Relaxed structures: TaTiN2

Biaxial strain was applied to TaTiN2 in the (010) plane. Positive strain is tensile. Indices refer to the conventional cell of the ordered crystal (Imm2). On the hexagonal axes of the simpler crystal in which Ti and Ta aren't told apart, (010) is of the type {0001}. The atoms and the rest of the lattice relaxed, so that the only stress is the imposed one.

TaTiN2 (Imm2), +1% biaxial strain in the (010) plane, relaxed in PBE (GPAW):
{"group": "Imm2", "cell": {"a": 2.96, "b": 5.585, "c": 5.119}, "sites": [["N", "4d", 0, 0.2519, 0.3332], ["Ta", "2a", 0, 0, 0.0024], ["Ti", "2b", 0, 0.5, 0.9978]]}

TaTiN2 (Imm2), +2% biaxial strain in the (010) plane, relaxed in PBE (GPAW):
{"group": "Imm2", "cell": {"a": 2.989, "b": 5.569, "c": 5.169}, "sites": [["N", "4d", 0, 0.2521, 0.3332], ["Ta", "2a", 0, 0, 0.0025], ["Ti", "2b", 0, 0.5, 0.9978]]}

TaTiN2 (Imm2), +3% biaxial strain in the (010) plane, relaxed in PBE (GPAW):
{"group": "Imm2", "cell": {"a": 3.018, "b": 5.555, "c": 5.22}, "sites": [["N", "4d", 0, 0.2522, 0.3332], ["Ta", "2a", 0, 0, 0.0025], ["Ti", "2b", 0, 0.5, 0.9978]]}

TaTiN2 (Imm2), +3% biaxial strain in the (010) plane, other dimensions held, relaxed in PBE (GPAW):
{"group": "Imm2", "cell": {"a": 3.018, "b": 5.601, "c": 5.22}, "sites": [["N", "4d", 0, 0.2525, 0.3332], ["Ta", "2a", 0, 0, 0.0027], ["Ti", "2b", 0, 0.5, 0.9977]]}
